Relaxed structures: YPtBi

One point defect at a time was put into YPtBi: Pt vacancy; Bi vacancy. The perfect cell has 24 atoms. Its lattice was held, and the atoms relaxed.

A neutral Pt vacancy in YPtBi (F-43m), 24-atom cell, relaxed in r2SCAN (VASP):
{"group": "F-43m", "cell": {"a": 13.412}, "sites": [["Bi", "16e", 0.125, 0.125, 0.625], ["Bi", "16e", 0.1261, 0.1261, 0.1261], ["Pt", "4d", 0.25, 0.25, 0.75], ["Pt", "24f", 0, 0, 0.2535], ["Y", "16e", 0.124, 0.124, 0.876], ["Y", "16e", 0.1286, 0.1286, 0.3714]]}

A neutral Pt vacancy in YPtBi (F-43m), 24-atom cell, relaxed in PBE (VASP):
{"group": "F-43m", "cell": {"a": 13.49}, "sites": [["Bi", "16e", 0.1234, 0.1234, 0.6234], ["Bi", "16e", 0.1249, 0.1249, 0.1249], ["Pt", "4a", 0, 0, 0], ["Pt", "24g", 0.003, 0.25, 0.25], ["Y", "16e", 0.1218, 0.1218, 0.3782], ["Y", "16e", 0.1262, 0.1262, 0.8738]]}

A neutral Bi vacancy in YPtBi (F-43m), 24-atom cell, relaxed in r2SCAN (VASP):
{"group": "F-43m", "cell": {"a": 13.412}, "sites": [["Bi", "4b", 0, 0, 0.5], ["Bi", "24g", 0.0026, 0.25, 0.75], ["Pt", "16e", 0.1245, 0.1245, 0.6245], ["Pt", "16e", 0.1292, 0.1292, 0.1292], ["Y", "4c", 0.25, 0.25, 0.25], ["Y", "4d", 0.25, 0.25, 0.75], ["Y", "24f", 0, 0, 0.2464]]}

A neutral Bi vacancy in YPtBi (F-43m), 24-atom cell, relaxed in PBE (VASP):
{"group": "F-43m", "cell": {"a": 13.49}, "sites": [["Bi", "4b", 0, 0, 0.5], ["Bi", "24g", 0.0026, 0.25, 0.25], ["Pt", "16e", 0.1245, 0.1245, 0.3755], ["Pt", "16e", 0.1289, 0.1289, 0.8711], ["Y", "4c", 0.25, 0.25, 0.25], ["Y", "4d", 0.25, 0.25, 0.75], ["Y", "24f", 0, 0, 0.2465]]}
